Crystal record: PdSi2 (Pnnm)

PdSi2 was derived from PtSi2 (Pnnm) by replacing Pt by Pd.

Method
r2SCAN: meta-GGA DFT (our DFT code), gave the structure
HSE06: hybrid DFT (our DFT code), relaxed for itself
PBEsol: plane-wave DFT (our DFT code), relaxed for itself
MACE-MPA-0: machine-learned potential, relaxed for itself

Computing times, on virtual CPUs of a shared AMD EPYC server
Method | k-points | One run
r2SCAN (our DFT code) | 7×7×15 | 55 s on 1 CPU
PBEsol (our DFT code) | 7×7×15 | 33 s on 1 CPU
r2SCAN+rVV10 (our DFT code) | 7×7×15 | 34 s on 1 CPU
TM (VASP) | 7×7×15 | not given
HSE06 (our DFT code) | 6×6×12 | 53 s on 4 CPUs
MACE-MPA-0 | n/a | under 1 s on 1 CPU
One run is the wall time to compute the 6-atom cell from scratch, at fixed geometry with those k-points, plus any analysis of its bands, orbitals and charges, which differs between methods.

HSE06 tends to make a metal's bands too wide and its moments too large, so a GGA is often nearer to measurement. The density of states is a broadened average over interpolated bands, and can be 20% or more from the value at the Fermi level itself.

Structure
The crystal is orthorhombic, Pnnm (No. 58), with a = 5.762 Å, b = 5.963 Å, c = 2.764 Å. Its sites are Si 4g (0.166, 0.383, 0); Pd 2a (0, 0, 0).

Properties
Property | r2SCAN | HSE06 | PBEsol | MACE-MPA-0
Formation energy (eV/atom) | −0.179 | −0.278 | −0.319 | −0.245
Volume per atom (Å³) | 15.83 | 15.64 | 15.54 | 16.11
Bulk modulus (GPa) | n/a | n/a | 146 | 145
Density of states at E_F (states/eV per atom) | 0.29 | 0.26 | 0.31 | n/a
Shear modulus (GPa) | n/a | n/a | 56 | 40
Debye temperature from elasticity (K) | n/a | n/a | 415 | 355
Highest phonon at Γ (cm⁻¹) | 439 | 447 | 435 | 389

It has no band gap in r2SCAN, and the states at the Fermi level are mainly Si p. It has none in HSE06 either. BLYP in the program VASP has no result, as it relaxes the parent to another structure.

Stability
At 0 K, r2SCAN finds no imaginary vibration at the zone centre.